TiNbMn2 (P4/mmm)

TiNbMn2 was derived from HfNbMn2 (P4/mmm) by replacing Hf by Ti.

How was it computed?
The geometry is from PBEsol (VASP, 500 eV cutoff) under symmetry constraints. Single-point runs followed with MGGAC (VASP). Values from the machine-learned potential SevenNet-0 follow a separate relaxation.

Computing times, on virtual CPUs of a shared AMD EPYC server
Method | k-points | One run
PBEsol (VASP) | 11×11×6 | not given
r2SCAN (Quantum ESPRESSO) | 11×11×6 | 4.6 min on 12 CPUs
MGGAC (VASP) | 11×11×6 | not given
SevenNet-0 | n/a | under 1 s on 1 CPU
One run is the wall time to compute the 4-atom cell from scratch, at fixed geometry with those k-points, plus any analysis of its bands, orbitals and charges, which differs between methods.

The formation energy's elemental references include antiferromagnetic fcc Mn. MGGAC is a meta-GGA whose exchange comes from a model hole and depends on the kinetic energy density alone. Bulk TiNbMn2 was computed with parallel spins. At its relaxed geometry under PBEsol, the lower of two antiparallel starts ends within 15 meV per magnetic atom, so the true order is left open.

What does the calculation predict?
Formation energy (eV/atom): PBEsol gives −0.251, SevenNet-0 gives −0.261
Spin moment per atom (μB): PBEsol gives 0.09, MGGAC gives 0.14
Volume per atom (Å³): PBEsol gives 13.28, SevenNet-0 gives 13.78
Bulk modulus (GPa): SevenNet-0 gives 218

It has no band gap in PBEsol, and the states at the Fermi level are mainly Mn d. RPA@PBEsol in the program VASP has no result, as its orbitals don't keep the cell's spin state.

What is known of its stability?
At 0 K, SevenNet-0 finds no imaginary vibration in a supercell of 16 atoms.

Where are the atoms?
The crystal is tetragonal (P4/mmm). Its primitive cell in JSON:
{"lattice_angstrom": [[2.9882, 0.0, 0.0], [0.0, 2.9882, 0.0], [0.0, 0.0, 5.948]], "species": ["Mn", "Mn", "Nb", "Ti"], "fractional": [[0.5, 0.5, 0.2475], [0.5, 0.5, 0.7525], [0.0, 0.0, 0.5], [0.0, 0.0, 0.0]]}